Relaxed structures: Al2In2SbTe3

In Al2In2SbTe3, every Al atom was replaced by Sc, Fe, Ga or Tl. Each began in the structure of Al2In2SbTe3, and the atoms and the lattice relaxed within its symmetry.

Al2In2SbTe3 (Imm2), unstable to distortion according to a learned potential, relaxed in PBEsol (VASP):
{"group": "Imm2", "cell": {"a": 5.937, "b": 5.991, "c": 11.863}, "sites": [["Al", "2a", 0, 0, 0.7514], ["Al", "2b", 0, 0.5, 0.0014], ["In", "2a", 0, 0, 0.2429], ["In", "2b", 0, 0.5, 0.5005], ["Sb", "2a", 0, 0, 0.9892], ["Te", "2a", 0, 0, 0.5119], ["Te", "2b", 0, 0.5, 0.24], ["Te", "2b", 0, 0.5, 0.7627]]}

Tl2In2SbTe3 (Imm2), unstable to distortion according to a learned potential, relaxed in PBEsol (VASP):
{"group": "Imm2", "cell": {"a": 6.162, "b": 6.257, "c": 12.316}, "sites": [["In", "2a", 0, 0, 0.751], ["In", "2b", 0, 0.5, 0.0014], ["Sb", "2a", 0, 0, 0.9913], ["Te", "2a", 0, 0, 0.5091], ["Te", "2b", 0, 0.5, 0.2437], ["Te", "2b", 0, 0.5, 0.7585], ["Tl", "2a", 0, 0, 0.2443], ["Tl", "2b", 0, 0.5, 0.5007]]}

In2Ga2SbTe3 (Imm2), held on the lattice of Al2In2SbTe3, relaxed in PBEsol (VASP):
{"group": "Imm2", "cell": {"a": 5.937, "b": 5.991, "c": 11.863}, "sites": [["Ga", "2a", 0, 0, 0.7537], ["Ga", "2b", 0, 0.5, 0.9998], ["In", "2a", 0, 0, 0.2466], ["In", "2b", 0, 0.5, 0.5001], ["Sb", "2a", 0, 0, 0.9942], ["Te", "2a", 0, 0, 0.5054], ["Te", "2b", 0, 0.5, 0.2438], ["Te", "2b", 0, 0.5, 0.7564]]}
